Relaxed structures from a DFT study of Au on Zn's site in ZnO (P63mc)

They can include metastable forms and reference structures, such as a clean host or a free molecule. Learned potentials proposed many of the starting structures, and made any amorphous part.

A periodic cell (AuO36Zn35, charge +3), relaxed in HSE06:
72
Lattice="9.7064 0 0 4.8532 8.406 0 0 0 10.4233" pbc="T T T"
Zn 3.139 1.947 0.021
Zn 6.422 7.446 0.017
Zn 6.11 2.049 0.111
Zn 12.998 7.244 0.094
Au 9.333 2.73 0.694
O 8.331 4.313 1.744
O 4.936 4.604 1.946
O 11.381 4.666 1.938
O 3.174 1.83 1.956
O 6.445 1.778 1.96
O 6.495 7.39 1.959
O 9.716 7.426 1.954
O 12.975 7.436 1.987
O 9.604 1.826 2.423
Zn 1.621 0.839 2.641
Zn 4.777 0.881 2.619
Zn 3.288 3.709 2.595
Zn 6.547 3.663 2.586
Zn 4.882 6.459 2.63
Zn 8.129 6.532 2.576
Zn 11.335 6.522 2.612
Zn 7.961 0.807 2.765
Zn 9.934 3.893 2.945
O 6.488 3.708 4.53
O 8.091 6.477 4.507
O 1.623 0.884 4.595
O 4.809 0.905 4.566
O 3.227 3.715 4.556
O 4.854 6.492 4.575
O 11.313 6.508 4.567
O 8.02 0.878 4.726
O 9.725 3.769 4.795
Zn 9.707 1.831 5.117
Zn 3.214 1.861 5.209
Zn 6.379 1.867 5.2
Zn 4.856 4.624 5.184
Zn 6.478 7.418 5.179
Zn 9.697 7.441 5.186
Zn 12.943 7.37 5.213
Zn 8.035 4.669 5.257
Zn 11.41 4.695 5.306
O 9.676 1.881 7.126
O 3.191 1.875 7.192
O 6.422 1.86 7.21
O 4.814 4.648 7.157
O 8.017 4.702 7.211
O 12.934 7.445 7.212
O 6.439 7.471 7.151
O 9.693 7.485 7.156
O 11.318 4.699 7.25
Zn 8.067 0.925 7.364
Zn 1.563 0.934 7.649
Zn 9.667 3.742 7.664
Zn 8.071 6.587 7.749
Zn 4.791 0.925 7.783
Zn 3.212 3.732 7.81
Zn 6.418 3.731 7.761
Zn 4.855 6.504 7.76
Zn 11.287 6.567 7.809
O 9.588 3.997 9.626
O 1.481 0.946 9.73
O 8.058 6.706 9.74
O 4.736 0.987 9.778
O 6.414 3.744 9.757
O 3.161 3.769 9.799
O 4.863 6.518 9.752
O 11.338 6.666 9.796
O 9.821 1.106 10.13
Zn 7.909 4.879 10.198
Zn 4.788 4.672 10.406
Zn 11.288 4.774 10.367
Zn 9.696 7.535 10.418

A periodic cell (AuO36Zn35, charge +2, net moment 1 μB), relaxed in HSE06:
72
Lattice="9.7064 0 0 4.8532 8.406 0 0 0 10.4233" pbc="T T T"
Zn 3.05 1.881 0.001
Zn 4.781 4.591 0.003
Zn 6.47 7.285 0.048
Zn 9.715 7.502 0.015
Zn 6.078 2.029 0.141
Zn 13.118 7.374 0.053
Au 9.593 2.593 0.541
O 3.148 1.832 1.939
O 11.293 4.703 1.944
O 6.416 1.838 1.996
O 4.816 4.613 1.966
O 8.05 4.678 1.972
O 6.437 7.419 1.981
O 9.689 7.483 1.975
O 12.949 7.476 1.964
O 9.642 1.804 2.384
Zn 4.765 0.917 2.646
Zn 3.173 3.712 2.591
Zn 6.451 3.734 2.638
Zn 4.828 6.476 2.627
Zn 8.085 6.545 2.611
Zn 11.308 6.566 2.599
Zn 1.617 0.838 2.67
Zn 7.965 0.865 2.72
Zn 9.685 3.906 2.766
O 1.637 0.896 4.628
O 4.835 0.938 4.599
O 3.211 3.721 4.555
O 6.459 3.713 4.593
O 4.84 6.498 4.58
O 8.1 6.536 4.565
O 11.328 6.563 4.562
O 8.04 0.912 4.687
O 9.706 3.807 4.67
Zn 9.715 1.889 5.068
Zn 3.228 1.878 5.22
Zn 4.829 4.632 5.205
Zn 8.036 4.696 5.229
Zn 11.364 4.718 5.223
Zn 6.468 7.418 5.185
Zn 12.951 7.425 5.224
Zn 9.704 7.468 5.213
Zn 6.423 1.872 5.254
O 9.749 1.928 7.067
O 6.474 7.42 7.15
O 3.231 1.866 7.205
O 4.842 4.614 7.178
O 8.044 4.683 7.182
O 11.363 4.738 7.183
O 9.717 7.479 7.19
O 12.992 7.477 7.226
O 6.495 1.832 7.274
Zn 8.185 0.956 7.491
Zn 1.598 0.897 7.58
Zn 9.717 3.785 7.649
Zn 4.833 0.922 7.807
Zn 3.211 3.732 7.801
Zn 6.467 3.727 7.803
Zn 4.887 6.474 7.778
Zn 8.103 6.541 7.793
Zn 11.339 6.588 7.816
O 1.351 0.67 9.611
O 9.693 4.041 9.585
O 9.634 0.821 9.795
O 4.695 0.965 9.8
O 3.141 3.707 9.791
O 6.452 3.712 9.794
O 4.887 6.401 9.757
O 8.116 6.587 9.775
O 11.418 6.729 9.803
Zn 8.009 4.751 10.399
Zn 11.34 4.831 10.376

A periodic cell (AuO36Zn35, charge +3), relaxed in DD-RSH-CAM:
72
Lattice="9.7064 0 0 4.8532 8.406 0 0 0 10.4233" pbc="T T T"
Zn 3.148 1.944 0.021
Zn 6.417 7.442 0.013
Zn 6.104 2.05 0.115
Zn 12.99 7.229 0.107
Au 9.354 2.718 0.689
O 8.348 4.258 1.713
O 4.936 4.609 1.944
O 11.373 4.665 1.943
O 3.177 1.836 1.959
O 6.447 1.78 1.964
O 6.486 7.405 1.959
O 9.711 7.434 1.955
O 12.967 7.435 1.999
O 9.599 1.823 2.424
Zn 1.622 0.852 2.647
Zn 4.781 0.889 2.619
Zn 3.284 3.716 2.596
Zn 6.544 3.664 2.581
Zn 4.882 6.463 2.63
Zn 11.325 6.519 2.612
Zn 8.118 6.589 2.601
Zn 7.962 0.808 2.775
Zn 9.915 3.885 2.934
O 6.492 3.718 4.526
O 8.087 6.487 4.522
O 1.624 0.889 4.597
O 4.808 0.907 4.566
O 3.229 3.719 4.559
O 4.856 6.496 4.574
O 11.307 6.508 4.566
O 8.022 0.882 4.741
O 9.723 3.777 4.784
Zn 9.714 1.844 5.112
Zn 3.214 1.865 5.21
Zn 6.373 1.878 5.186
Zn 4.857 4.63 5.184
Zn 6.469 7.427 5.19
Zn 9.699 7.447 5.196
Zn 12.938 7.364 5.201
Zn 8.04 4.673 5.261
Zn 11.402 4.693 5.302
O 9.678 1.882 7.113
O 3.191 1.874 7.194
O 6.416 1.864 7.191
O 4.816 4.652 7.158
O 8.018 4.702 7.216
O 11.318 4.699 7.247
O 12.929 7.443 7.197
O 6.434 7.474 7.16
O 9.691 7.485 7.167
Zn 8.063 0.926 7.294
Zn 1.559 0.94 7.655
Zn 9.669 3.74 7.658
Zn 4.794 0.93 7.785
Zn 3.212 3.735 7.81
Zn 6.417 3.73 7.761
Zn 4.846 6.51 7.766
Zn 8.066 6.588 7.756
Zn 11.29 6.566 7.812
O 9.596 3.966 9.624
O 1.499 0.948 9.74
O 8.05 6.684 9.749
O 4.742 0.979 9.785
O 6.411 3.739 9.756
O 3.169 3.766 9.801
O 4.854 6.516 9.761
O 11.333 6.65 9.803
O 9.868 1.105 10.153
Zn 7.927 4.851 10.187
Zn 4.795 4.671 10.401
Zn 11.292 4.759 10.367
Zn 9.687 7.523 10.414

A periodic cell (AuO36Zn35, charge +2, net moment 1 μB), relaxed in DD-RSH-CAM:
72
Lattice="9.7064 0 0 4.8532 8.406 0 0 0 10.4233" pbc="T T T"
Zn 3.127 1.89 0.005
Zn 9.7 7.49 0.009
Zn 6.13 2.03 0.146
Zn 13.048 7.231 0.106
Zn 6.472 7.286 0.055
Au 9.592 2.56 0.574
O 3.159 1.849 1.946
O 6.428 1.851 2.009
O 4.817 4.634 1.958
O 8.055 4.693 1.972
O 11.291 4.707 1.951
O 6.441 7.438 1.982
O 9.682 7.489 1.972
O 12.936 7.475 1.992
O 9.641 1.812 2.422
Zn 4.771 0.923 2.634
Zn 3.18 3.731 2.598
Zn 6.452 3.758 2.631
Zn 4.842 6.49 2.634
Zn 8.081 6.553 2.62
Zn 11.286 6.559 2.615
Zn 1.626 0.856 2.671
Zn 7.971 0.871 2.744
Zn 9.683 3.913 2.769
O 1.64 0.898 4.629
O 4.821 0.937 4.585
O 3.208 3.734 4.562
O 6.447 3.738 4.585
O 4.838 6.505 4.582
O 8.089 6.542 4.573
O 11.303 6.554 4.572
O 8.029 0.912 4.73
O 9.692 3.813 4.669
Zn 9.724 1.899 5.038
Zn 3.226 1.886 5.211
Zn 6.388 1.898 5.211
Zn 4.822 4.646 5.218
Zn 8.033 4.702 5.229
Zn 11.347 4.707 5.23
Zn 6.461 7.426 5.192
Zn 12.934 7.399 5.203
Zn 9.69 7.477 5.221
O 9.736 1.913 7.049
O 3.23 1.872 7.193
O 6.46 1.858 7.224
O 4.832 4.638 7.191
O 8.04 4.682 7.182
O 11.342 4.72 7.188
O 6.457 7.428 7.154
O 9.703 7.484 7.198
O 12.962 7.463 7.204
Zn 8.133 0.952 7.295
Zn 1.595 0.91 7.565
Zn 9.697 3.76 7.655
Zn 4.829 0.929 7.809
Zn 3.205 3.737 7.8
Zn 6.457 3.737 7.8
Zn 4.864 6.503 7.79
Zn 8.086 6.54 7.794
Zn 11.318 6.57 7.812
O 1.529 0.713 9.616
O 9.676 3.982 9.594
O 9.86 0.807 9.819
O 4.757 0.962 9.807
O 3.162 3.715 9.793
O 6.454 3.716 9.796
O 4.876 6.427 9.777
O 8.104 6.569 9.777
O 11.377 6.661 9.804
Zn 4.799 4.601 10.415
Zn 8.023 4.739 10.401
Zn 11.314 4.765 10.383

A periodic cell (AuO36Zn35, charge +1), relaxed in DD-RSH-CAM:
72
Lattice="9.7064 0 0 4.8532 8.406 0 0 0 10.4233" pbc="T T T"
Zn 3.183 1.858 0.001
Zn 11.289 4.627 0
Zn 8.033 4.688 0.007
Zn 6.46 7.41 0.008
Au 9.352 1.656 0.308
O 6.593 1.878 1.919
O 13.013 7.567 1.919
O 3.328 1.889 1.966
O 4.879 4.682 1.967
O 8.12 4.694 1.981
O 11.392 4.735 1.966
O 6.51 7.482 1.982
O 9.746 7.492 1.972
O 9.945 2.002 2.133
Zn 4.935 0.953 2.579
Zn 3.265 3.75 2.615
Zn 6.5 3.76 2.589
Zn 4.891 6.546 2.589
Zn 8.128 6.557 2.62
Zn 11.384 6.594 2.58
Zn 1.803 0.9 2.663
Zn 8.133 0.955 2.709
Zn 9.773 3.908 2.661
O 1.668 0.93 4.608
O 4.88 0.947 4.554
O 8.128 0.954 4.63
O 3.246 3.74 4.593
O 6.492 3.753 4.56
O 9.73 3.779 4.607
O 4.881 6.545 4.561
O 8.11 6.549 4.591
O 11.35 6.552 4.554
Zn 3.274 1.878 5.238
Zn 6.467 1.902 5.188
Zn 9.781 1.909 5.189
Zn 4.869 4.677 5.196
Zn 8.099 4.686 5.229
Zn 11.354 4.696 5.237
Zn 12.971 7.448 5.188
Zn 6.491 7.47 5.229
Zn 9.732 7.485 5.194
O 3.205 1.849 7.218
O 6.429 1.877 7.153
O 9.716 1.871 7.158
O 11.296 4.649 7.217
O 4.836 4.657 7.176
O 8.083 4.658 7.207
O 12.931 7.427 7.153
O 6.46 7.47 7.208
O 9.703 7.467 7.174
Zn 8.075 0.923 7.575
Zn 1.579 0.926 7.84
Zn 4.833 0.92 7.798
Zn 3.222 3.726 7.811
Zn 6.454 3.737 7.8
Zn 9.683 3.704 7.841
Zn 4.847 6.519 7.8
Zn 8.087 6.534 7.802
Zn 11.304 6.523 7.798
O 8.005 0.883 9.538
O 4.807 0.919 9.788
O 3.196 3.711 9.793
O 6.441 3.732 9.786
O 4.836 6.511 9.786
O 8.08 6.532 9.786
O 11.29 6.503 9.787
O 1.532 0.883 9.86
O 9.622 3.688 9.857
Zn 6.393 1.877 10.355
Zn 4.812 4.644 10.414
Zn 12.912 7.396 10.356
Zn 9.688 7.459 10.419

A periodic cell (AuO36Zn35, net moment 1 μB), relaxed in DD-RSH-CAM:
72
Lattice="9.7064 0 0 4.8532 8.406 0 0 0 10.4233" pbc="T T T"
Zn 3.206 1.883 0.002
Zn 6.458 7.442 0.01
Au 9.412 1.583 0.297
O 6.543 1.864 1.943
O 3.295 1.879 1.975
O 4.877 4.673 1.971
O 8.113 4.683 1.975
O 11.372 4.705 1.97
O 6.497 7.477 1.988
O 9.726 7.481 1.969
O 12.973 7.502 1.966
O 9.86 1.927 2.267
Zn 4.908 0.941 2.581
Zn 3.257 3.745 2.603
Zn 6.499 3.742 2.578
Zn 9.753 3.844 2.639
Zn 4.876 6.54 2.592
Zn 8.114 6.542 2.605
Zn 11.35 6.563 2.584
Zn 1.758 0.899 2.683
Zn 8.124 0.934 2.671
O 1.674 0.923 4.642
O 4.871 0.941 4.56
O 8.105 0.94 4.623
O 3.253 3.74 4.583
O 6.487 3.749 4.555
O 9.726 3.783 4.607
O 4.88 6.539 4.568
O 8.105 6.55 4.582
O 11.336 6.55 4.56
Zn 3.275 1.882 5.239
Zn 6.469 1.892 5.185
Zn 9.756 1.901 5.162
Zn 4.872 4.674 5.202
Zn 8.095 4.685 5.214
Zn 11.353 4.691 5.221
Zn 6.489 7.462 5.235
Zn 9.723 7.481 5.203
Zn 12.961 7.452 5.184
O 6.431 1.885 7.148
O 9.707 1.882 7.139
O 12.941 7.433 7.144
O 3.225 1.866 7.213
O 4.851 4.665 7.18
O 8.073 4.677 7.18
O 11.33 4.671 7.184
O 6.463 7.473 7.208
O 9.706 7.473 7.182
Zn 8.077 0.928 7.623
Zn 1.583 0.947 7.805
Zn 4.844 0.929 7.815
Zn 3.23 3.74 7.817
Zn 6.47 3.739 7.808
Zn 9.699 3.735 7.823
Zn 4.848 6.529 7.809
Zn 8.088 6.536 7.819
Zn 11.319 6.531 7.814
O 7.927 0.823 9.559
O 9.687 3.858 9.748
O 1.614 0.899 9.798
O 4.814 0.934 9.796
O 3.231 3.735 9.796
O 6.462 3.732 9.789
O 4.846 6.521 9.791
O 11.308 6.533 9.79
O 8.07 6.556 9.794
Zn 6.434 1.866 10.372
Zn 4.846 4.657 10.416
Zn 8.091 4.678 10.406
Zn 11.298 4.653 10.406
Zn 12.923 7.423 10.396
Zn 9.696 7.464 10.409

A periodic cell (AuO36Zn35, charge -1), relaxed in DD-RSH-CAM:
72
Lattice="9.7064 0 0 4.8532 8.406 0 0 0 10.4233" pbc="T T T"
Au 10.182 1.593 0.416
O 3.245 1.855 2
O 6.438 1.871 1.978
O 4.84 4.667 1.98
O 8.06 4.681 1.98
O 11.32 4.669 1.989
O 6.476 7.453 2.001
O 9.708 7.459 1.974
O 12.931 7.461 1.987
O 9.6 1.921 2.38
Zn 4.85 0.915 2.595
Zn 7.993 0.897 2.645
Zn 3.224 3.728 2.592
Zn 6.46 3.731 2.598
Zn 9.681 3.823 2.647
Zn 4.843 6.534 2.592
Zn 8.092 6.533 2.597
Zn 11.322 6.528 2.6
Zn 1.633 0.914 2.655
O 1.629 0.921 4.622
O 4.853 0.917 4.574
O 8.039 0.909 4.625
O 3.233 3.741 4.571
O 6.459 3.736 4.581
O 9.697 3.783 4.625
O 4.841 6.528 4.571
O 8.096 6.536 4.574
O 11.318 6.535 4.581
Zn 9.675 1.881 5.125
Zn 3.254 1.876 5.183
Zn 6.448 1.871 5.228
Zn 4.845 4.669 5.215
Zn 8.069 4.678 5.229
Zn 11.329 4.675 5.225
Zn 6.468 7.443 5.182
Zn 9.707 7.465 5.224
Zn 12.935 7.456 5.226
O 3.263 1.879 7.141
O 9.683 1.869 7.11
O 6.464 7.423 7.14
O 6.446 1.873 7.184
O 4.845 4.663 7.189
O 8.06 4.669 7.185
O 11.334 4.666 7.183
O 12.937 7.447 7.184
O 9.702 7.461 7.2
Zn 1.603 0.928 7.639
Zn 4.845 0.927 7.84
Zn 8.09 0.936 7.819
Zn 3.227 3.724 7.82
Zn 6.462 3.728 7.83
Zn 9.694 3.713 7.82
Zn 4.848 6.533 7.82
Zn 8.079 6.527 7.84
Zn 11.323 6.524 7.848
O 1.852 0.784 9.536
O 7.946 0.85 9.718
O 9.7 3.897 9.718
O 4.854 0.926 9.809
O 3.244 3.727 9.798
O 6.454 3.737 9.804
O 4.857 6.522 9.798
O 8.09 6.529 9.808
O 11.338 6.523 9.813
Zn 3.253 1.862 10.417
Zn 6.497 1.857 10.406
Zn 8.102 4.642 10.407
Zn 11.304 4.645 10.41
Zn 4.848 4.665 10.422
Zn 6.478 7.445 10.419
Zn 9.719 7.457 10.401
Zn 12.948 7.492 10.409

A periodic cell (AuO36Zn35, net moment 1 μB), relaxed in HSE06:
72
Lattice="9.7064 0 0 4.8532 8.406 0 0 0 10.4233" pbc="T T T"
Au 10.1 1.645 0.331
O 3.179 1.876 1.956
O 6.405 1.892 1.969
O 4.83 4.686 1.97
O 8.036 4.717 1.971
O 11.3 4.69 1.978
O 6.436 7.52 1.955
O 9.686 7.485 1.966
O 12.913 7.484 1.978
O 9.542 1.968 2.259
Zn 4.806 0.943 2.584
Zn 3.211 3.754 2.584
Zn 6.446 3.751 2.606
Zn 4.826 6.553 2.584
Zn 8.057 6.577 2.583
Zn 11.301 6.552 2.606
Zn 7.945 0.909 2.656
Zn 1.584 0.956 2.662
Zn 9.658 3.878 2.66
O 1.601 0.948 4.612
O 4.841 0.941 4.559
O 8.039 0.928 4.619
O 6.459 3.747 4.583
O 3.222 3.759 4.559
O 9.689 3.79 4.622
O 4.831 6.546 4.559
O 8.079 6.552 4.558
O 11.31 6.55 4.581
Zn 3.244 1.898 5.177
Zn 6.438 1.885 5.234
Zn 9.653 1.903 5.163
Zn 4.839 4.683 5.203
Zn 8.059 4.697 5.236
Zn 11.322 4.691 5.231
Zn 6.453 7.457 5.178
Zn 9.693 7.484 5.206
Zn 12.927 7.471 5.23
O 3.275 1.887 7.139
O 9.698 1.873 7.137
O 6.475 7.428 7.14
O 6.477 1.869 7.201
O 4.855 4.67 7.179
O 8.091 4.664 7.203
O 11.328 4.669 7.197
O 9.706 7.473 7.182
O 12.944 7.47 7.197
Zn 1.627 0.929 7.608
Zn 4.861 0.932 7.816
Zn 8.112 0.943 7.833
Zn 3.239 3.737 7.809
Zn 6.47 3.736 7.819
Zn 9.711 3.711 7.832
Zn 4.853 6.536 7.809
Zn 8.095 6.532 7.816
Zn 11.325 6.537 7.821
O 1.799 0.832 9.542
O 4.887 0.931 9.794
O 8.067 0.895 9.784
O 3.253 3.737 9.79
O 6.478 3.736 9.795
O 9.734 3.772 9.784
O 4.864 6.532 9.789
O 8.114 6.515 9.792
O 11.337 6.533 9.795
Zn 3.286 1.874 10.386
Zn 6.517 1.87 10.413
Zn 8.114 4.635 10.414
Zn 4.867 4.668 10.416
Zn 11.334 4.67 10.415
Zn 6.496 7.429 10.385
Zn 9.723 7.466 10.407
Zn 12.95 7.47 10.416

A periodic cell (AuO36Zn35, net moment 1 μB), relaxed in DD-RSH-CAM:
72
Lattice="9.7064 0 0 4.8532 8.406 0 0 0 10.4233" pbc="T T T"
Zn 11.322 4.637 0.001
Zn 8.057 4.673 0.01
Au 9.313 1.755 0.297
O 12.974 7.537 1.942
O 3.29 1.893 1.972
O 6.511 1.88 1.968
O 4.868 4.689 1.971
O 8.106 4.691 1.988
O 11.362 4.716 1.973
O 6.493 7.487 1.976
O 9.724 7.485 1.969
O 9.835 1.972 2.267
Zn 1.734 0.921 2.64
Zn 4.887 0.944 2.585
Zn 3.253 3.751 2.603
Zn 6.484 3.756 2.592
Zn 4.872 6.56 2.577
Zn 8.104 6.559 2.605
Zn 11.358 6.583 2.58
Zn 8.106 0.966 2.671
Zn 9.746 3.876 2.682
O 1.669 0.926 4.609
O 4.87 0.937 4.562
O 8.103 0.945 4.623
O 3.248 3.748 4.583
O 6.486 3.757 4.569
O 9.725 3.789 4.64
O 4.873 6.544 4.555
O 8.107 6.546 4.582
O 11.34 6.549 4.559
Zn 3.269 1.882 5.222
Zn 6.463 1.894 5.185
Zn 9.76 1.894 5.162
Zn 4.866 4.683 5.202
Zn 8.09 4.69 5.235
Zn 11.356 4.697 5.237
Zn 6.487 7.47 5.215
Zn 9.723 7.482 5.203
Zn 12.963 7.458 5.183
O 6.435 1.887 7.146
O 9.719 1.862 7.139
O 12.937 7.431 7.147
O 3.24 1.873 7.186
O 4.848 4.67 7.18
O 8.086 4.664 7.207
O 11.317 4.662 7.211
O 6.469 7.455 7.181
O 9.707 7.471 7.182
Zn 8.078 0.928 7.623
Zn 1.613 0.928 7.824
Zn 4.844 0.932 7.815
Zn 3.235 3.731 7.817
Zn 6.461 3.737 7.809
Zn 9.7 3.7 7.804
Zn 4.854 6.536 7.808
Zn 8.087 6.54 7.819
Zn 11.316 6.534 7.814
O 7.911 0.849 9.559
O 1.714 0.856 9.749
O 4.841 0.922 9.791
O 3.233 3.732 9.796
O 6.454 3.737 9.791
O 9.674 3.749 9.797
O 4.846 6.531 9.789
O 8.096 6.512 9.794
O 11.305 6.504 9.795
Zn 3.208 1.854 10.407
Zn 6.418 1.875 10.397
Zn 4.839 4.67 10.416
Zn 12.923 7.441 10.371
Zn 6.479 7.469 10.406
Zn 9.695 7.466 10.409
